Relaxed structures: AuSn2Sb

One point defect at a time was put into AuSn2Sb: Sn vacancy (site 1 of 2); Au vacancy; Sn interstitial. The perfect cell has 28 atoms. Its lattice was held, and the atoms relaxed.

AuSn2Sb (R3m), relaxed in PBEsol:
{"group": "R3m", "cell": {"a": 4.143, "c": 20.697}, "sites": [["Au", "3a", 0, 0, 0.9998], ["Sb", "3a", 0, 0, 0.8333], ["Sn", "3a", 0, 0, 0.4042], ["Sn", "3a", 0, 0, 0.592]]}

AuSn2Sb (R3m), relaxed in r2SCAN:
{"group": "R3m", "cell": {"a": 4.183, "c": 20.859}, "sites": [["Au", "3a", 0, 0, 0.0004], ["Sb", "3a", 0, 0, 0.8339], ["Sn", "3a", 0, 0, 0.4044], ["Sn", "3a", 0, 0, 0.5906]]}

A neutral Sn vacancy (site 1 of 2) in AuSn2Sb (R3m), 28-atom cell, relaxed in PBEsol:
{"group": "R3", "cell": {"a": 10.961, "c": 20.697}, "sites": [["Au", "3a", 0, 0, 0.7159], ["Au", "9b", 0.0352, 0.8663, 0.3387], ["Au", "9b", 0.1322, 0.4201, 0.7267], ["Sb", "3a", 0, 0, 0.9011], ["Sb", "9b", 0.0475, 0.8092, 0.5373], ["Sb", "9b", 0.1677, 0.4507, 0.8985], ["Sn", "3a", 0, 0, 0.1272], ["Sn", "9b", 0.037, 0.7981, 0.9929], ["Sn", "9b", 0.0609, 0.8359, 0.803], ["Sn", "9b", 0.1455, 0.432, 0.3083], ["Sn", "9b", 0.1607, 0.4561, 0.1082]]}

A neutral Sn vacancy (site 1 of 2) in AuSn2Sb (R3m), 28-atom cell, relaxed in r2SCAN:
{"group": "R3", "cell": {"a": 11.067, "c": 20.859}, "sites": [["Au", "3a", 0, 0, 0.4302], ["Au", "9b", 0.0346, 0.8643, 0.0515], ["Au", "9b", 0.1328, 0.4169, 0.4422], ["Sb", "3a", 0, 0, 0.6164], ["Sb", "9b", 0.0448, 0.8106, 0.2469], ["Sb", "9b", 0.165, 0.4408, 0.6138], ["Sn", "3a", 0, 0, 0.8499], ["Sn", "9b", 0.0424, 0.8063, 0.7117], ["Sn", "9b", 0.0607, 0.8368, 0.5202], ["Sn", "9b", 0.1476, 0.4328, 0.0187], ["Sn", "9b", 0.1588, 0.4572, 0.8196]]}

A neutral Au vacancy in AuSn2Sb (R3m), 28-atom cell, relaxed in PBEsol:
{"group": "R3", "cell": {"a": 10.961, "c": 20.697}, "sites": [["Au", "9b", 0.0508, 0.8029, 0.6716], ["Au", "9b", 0.1456, 0.4257, 0.995], ["Sb", "3a", 0, 0, 0.1524], ["Sb", "9b", 0.0477, 0.8145, 0.8307], ["Sb", "9b", 0.1452, 0.4422, 0.1724], ["Sn", "3a", 0, 0, 0.4036], ["Sn", "3a", 0, 0, 0.6056], ["Sn", "9b", 0.0524, 0.8098, 0.2604], ["Sn", "9b", 0.0634, 0.8085, 0.0808], ["Sn", "9b", 0.1355, 0.4181, 0.4057], ["Sn", "9b", 0.1456, 0.4256, 0.5945]]}

A neutral Au vacancy in AuSn2Sb (R3m), 28-atom cell, relaxed in r2SCAN:
{"group": "R3", "cell": {"a": 11.067, "c": 20.859}, "sites": [["Au", "9b", 0.05, 0.8054, 0.6691], ["Au", "9b", 0.1448, 0.4257, 0.997], ["Sb", "3a", 0, 0, 0.1481], ["Sb", "9b", 0.0469, 0.8132, 0.8317], ["Sb", "9b", 0.1453, 0.4371, 0.1709], ["Sn", "3a", 0, 0, 0.4062], ["Sn", "3a", 0, 0, 0.602], ["Sn", "9b", 0.0519, 0.8111, 0.2625], ["Sn", "9b", 0.058, 0.803, 0.0812], ["Sn", "9b", 0.1379, 0.4224, 0.4075], ["Sn", "9b", 0.1381, 0.4188, 0.5928]]}

A neutral Sn interstitial in AuSn2Sb (R3m), 28-atom cell, relaxed in PBEsol (doubtful: the cell, or its vacuum, may be too small for this result):
29
Lattice="-2.0715 5.9799 -6.8989 6.2145 -1.196 -6.8989 -4.143 -4.7839 -6.8989" pbc="T T T"
Sb -0.977 0.427 -16.551
Sn 1.746 -0.429 -15.179
Sn -0.957 -1.737 -13.904
Au -1.732 0.987 -13.823
Au 2.284 2.067 -13.501
Sn -3.794 -0.812 -12.97
Au 1.577 -1.883 -12.673
Sn 2.916 -4.331 -11.992
Sn 0.413 0.751 -11.983
Sn 3.932 2.658 -11.237
Sb -0.312 -3.101 -11.137
Sb -2.8 1.325 -10.903
Sb 0.224 3.86 -10.384
Sb -3.793 -1.805 -9.934
Sn -0.715 -0.617 -9.335
Sb 1.909 1.544 -9.236
Sn -1.958 3.14 -8.565
Sn -1.979 -4.254 -8.372
Sn 2.401 -3.173 -8.388
Sn 4.67 0.083 -8.438
Au 1.593 -0.737 -7.592
Au -2.434 -1.538 -7.371
Au -0.167 1.429 -7.232
Au -1.945 5.472 -6.792
Sn -0.1 -2.379 -6.041
Sn 3.747 -1.153 -5.839
Sn -2.378 0.926 -5.638
Sn 0.985 0.466 -4.755
Sb -1.598 -0.956 -3.417
